Relaxed structures: HfSeTe

One point defect at a time was put into HfSeTe: Se vacancy (site 3 of 3); Hf vacancy (next to 6 Se). The perfect cell has 36 atoms. Its lattice was held, and the atoms relaxed.

A neutral Se vacancy (site 3 of 3) in HfSeTe (P3m1), 36-atom cell, relaxed in PBE+D3(BJ) (VASP):
{"group": "P3m1", "cell": {"a": 7.568, "c": 19.138}, "sites": [["Hf", "1c", "2/3", "1/3", 0.332], ["Hf", "1c", "2/3", "1/3", 0.6643], ["Hf", "1c", "2/3", "1/3", 0.998], ["Hf", "3d", 0.1666, 0.3331, 0.332], ["Hf", "3d", 0.1667, 0.3335, 0.6625], ["Hf", "3d", 0.1688, 0.3377, 0.0003], ["Se", "1a", 0, 0, 0.5833], ["Se", "1b", "1/3", "2/3", 0.0808], ["Se", "3d", 0.0021, 0.501, 0.9175], ["Se", "3d", 0.3313, 0.1657, 0.0792], ["Se", "3d", 0.5007, 0.0015, 0.584], ["Te", "1a", 0, 0, 0.2357], ["Te", "1b", "1/3", "2/3", 0.428], ["Te", "1b", "1/3", "2/3", 0.7602], ["Te", "3d", 0.3308, 0.1654, 0.7611], ["Te", "3d", 0.3335, 0.1667, 0.428], ["Te", "3d", 0.5001, 0.0002, 0.2356]]}

A neutral Hf vacancy (next to 6 Se) in HfSeTe (P3m1), 36-atom cell, relaxed in PBE+D3(BJ) (VASP):
{"group": "P3m1", "cell": {"a": 7.568, "c": 19.138}, "sites": [["Hf", "1b", "1/3", "2/3", 0.3274], ["Hf", "1b", "1/3", "2/3", 0.6667], ["Hf", "3d", 0.3328, 0.1664, 0.6675], ["Hf", "3d", 0.3331, 0.1665, 0.999], ["Hf", "3d", 0.3342, 0.1671, 0.3267], ["Se", "1a", 0, 0, 0.0818], ["Se", "1c", "2/3", "1/3", 0.588], ["Se", "1c", "2/3", "1/3", 0.9167], ["Se", "3d", 0.1649, 0.3298, 0.921], ["Se", "3d", 0.1664, 0.3327, 0.5875], ["Se", "3d", 0.5029, 0.0058, 0.0781], ["Te", "1a", 0, 0, 0.4234], ["Te", "1a", 0, 0, 0.7672], ["Te", "1c", "2/3", "1/3", 0.2289], ["Te", "3d", 0.0009, 0.5004, 0.7656], ["Te", "3d", 0.167, 0.3341, 0.2309], ["Te", "3d", 0.5003, 0.0005, 0.424]]}
